Relaxed structures: AuIn2

In AuIn2, one Au atom in 8 was replaced by Ge, As or Mo. All runs used one cell of 24 atoms, in which the atoms and the lattice relaxed.

AuIn2 (Fm-3m), relaxed in r2SCAN+D3(BJ)-ATM:
{"group": "Fm-3m", "cell": {"a": 6.546}, "sites": [["Au", "4a", 0, 0, 0], ["In", "8c", 0.25, 0.25, 0.25]]}

AuIn2 (Fm-3m), relaxed in HSEsol:
{"group": "Fm-3m", "cell": {"a": 6.503}, "sites": [["Au", "4a", 0, 0, 0], ["In", "8c", 0.25, 0.25, 0.25]]}

Ge substituting for Au in AuIn2 (Fm-3m), 1 in 8, relaxed in r2SCAN:
{"group": "Fm-3m", "cell": {"a": 13.215}, "sites": [["Au", "4b", 0, 0, 0.5], ["Au", "24d", 0, 0.25, 0.25], ["Ge", "4a", 0, 0, 0], ["In", "32f", 0.1241, 0.1241, 0.3759], ["In", "32f", 0.1276, 0.1276, 0.1276]]}

Ge substituting for Au in AuIn2 (Fm-3m), 1 in 8, relaxed in PBEsol:
{"group": "Fm-3m", "cell": {"a": 13.149}, "sites": [["Au", "4b", 0, 0, 0.5], ["Au", "24d", 0, 0.25, 0.25], ["Ge", "4a", 0, 0, 0], ["In", "32f", 0.1242, 0.1242, 0.3758], ["In", "32f", 0.1274, 0.1274, 0.1274]]}

Ge substituting for Au in AuIn2 (Fm-3m), 1 in 8, relaxed in r2SCAN+D3(BJ)-ATM:
{"group": "Fm-3m", "cell": {"a": 13.149}, "sites": [["Au", "4b", 0, 0, 0.5], ["Au", "24d", 0, 0.25, 0.25], ["Ge", "4a", 0, 0, 0], ["In", "32f", 0.1241, 0.1241, 0.3759], ["In", "32f", 0.1275, 0.1275, 0.1275]]}

Ge substituting for Au in AuIn2 (Fm-3m), 1 in 8, relaxed in HSE06:
{"group": "Fm-3m", "cell": {"a": 13.248}, "sites": [["Au", "4b", 0, 0, 0.5], ["Au", "24d", 0, 0.25, 0.25], ["Ge", "4a", 0, 0, 0], ["In", "32f", 0.124, 0.124, 0.376], ["In", "32f", 0.1276, 0.1276, 0.1276]]}

Ge substituting for Au in AuIn2 (Fm-3m), 1 in 8, relaxed in HSEsol:
{"group": "Fm-3m", "cell": {"a": 13.056}, "sites": [["Au", "4b", 0, 0, 0.5], ["Au", "24d", 0, 0.25, 0.25], ["Ge", "4a", 0, 0, 0], ["In", "32f", 0.1241, 0.1241, 0.3759], ["In", "32f", 0.1277, 0.1277, 0.1277]]}

As substituting for Au in AuIn2 (Fm-3m), 1 in 8, relaxed in r2SCAN:
{"group": "Fm-3m", "cell": {"a": 13.239}, "sites": [["As", "4a", 0, 0, 0], ["Au", "4b", 0, 0, 0.5], ["Au", "24d", 0, 0.25, 0.25], ["In", "32f", 0.1238, 0.1238, 0.3762], ["In", "32f", 0.1293, 0.1293, 0.1293]]}

As substituting for Au in AuIn2 (Fm-3m), 1 in 8, relaxed in PBEsol:
{"group": "Fm-3m", "cell": {"a": 13.168}, "sites": [["As", "4a", 0, 0, 0], ["Au", "4b", 0, 0, 0.5], ["Au", "24d", 0, 0.25, 0.25], ["In", "32f", 0.1239, 0.1239, 0.3761], ["In", "32f", 0.1288, 0.1288, 0.1288]]}

As substituting for Au in AuIn2 (Fm-3m), 1 in 8, relaxed in r2SCAN+D3(BJ)-ATM:
{"group": "Fm-3m", "cell": {"a": 13.174}, "sites": [["As", "4a", 0, 0, 0], ["Au", "4b", 0, 0, 0.5], ["Au", "24d", 0, 0.25, 0.25], ["In", "32f", 0.1237, 0.1237, 0.3763], ["In", "32f", 0.1292, 0.1292, 0.1292]]}

As substituting for Au in AuIn2 (Fm-3m), 1 in 8, relaxed in HSE06:
{"group": "Fm-3m", "cell": {"a": 13.269}, "sites": [["As", "4a", 0, 0, 0], ["Au", "4b", 0, 0, 0.5], ["Au", "24d", 0, 0.25, 0.25], ["In", "32f", 0.1237, 0.1237, 0.3763], ["In", "32f", 0.1292, 0.1292, 0.1292]]}

As substituting for Au in AuIn2 (Fm-3m), 1 in 8, relaxed in HSEsol:
{"group": "Fm-3m", "cell": {"a": 13.073}, "sites": [["As", "4a", 0, 0, 0], ["Au", "4b", 0, 0, 0.5], ["Au", "24d", 0, 0.25, 0.25], ["In", "32f", 0.1236, 0.1236, 0.3764], ["In", "32f", 0.1294, 0.1294, 0.1294]]}

Mo substituting for Au in AuIn2 (Fm-3m), 1 in 8, relaxed in r2SCAN:
{"group": "Fm-3m", "cell": {"a": 13.122}, "sites": [["Au", "4b", 0, 0, 0.5], ["Au", "24d", 0, 0.25, 0.25], ["In", "32f", 0.1226, 0.1226, 0.1226], ["In", "32f", 0.126, 0.126, 0.374], ["Mo", "4a", 0, 0, 0]]}

Mo substituting for Au in AuIn2 (Fm-3m), 1 in 8, relaxed in PBEsol:
{"group": "Fm-3m", "cell": {"a": 13.052}, "sites": [["Au", "4b", 0, 0, 0.5], ["Au", "24d", 0, 0.25, 0.25], ["In", "32f", 0.1227, 0.1227, 0.1227], ["In", "32f", 0.126, 0.126, 0.374], ["Mo", "4a", 0, 0, 0]]}

Mo substituting for Au in AuIn2 (Fm-3m), 1 in 8, relaxed in r2SCAN+D3(BJ)-ATM:
{"group": "Fm-3m", "cell": {"a": 13.069}, "sites": [["Au", "4b", 0, 0, 0.5], ["Au", "24d", 0, 0.25, 0.25], ["In", "32f", 0.1227, 0.1227, 0.1227], ["In", "32f", 0.1259, 0.1259, 0.3741], ["Mo", "4a", 0, 0, 0]]}

Mo substituting for Au in AuIn2 (Fm-3m), 1 in 8, relaxed in HSE06:
{"group": "Fm-3m", "cell": {"a": 13.139}, "sites": [["Au", "4b", 0, 0, 0.5], ["Au", "24d", 0, 0.25, 0.25], ["In", "32f", 0.1221, 0.1221, 0.1221], ["In", "32f", 0.1261, 0.1261, 0.3739], ["Mo", "4a", 0, 0, 0]]}

Mo substituting for Au in AuIn2 (Fm-3m), 1 in 8, relaxed in HSEsol:
{"group": "Fm-3m", "cell": {"a": 12.98}, "sites": [["Au", "4b", 0, 0, 0.5], ["Au", "24d", 0, 0.25, 0.25], ["In", "32f", 0.1225, 0.1225, 0.1225], ["In", "32f", 0.1259, 0.1259, 0.3741], ["Mo", "4a", 0, 0, 0]]}
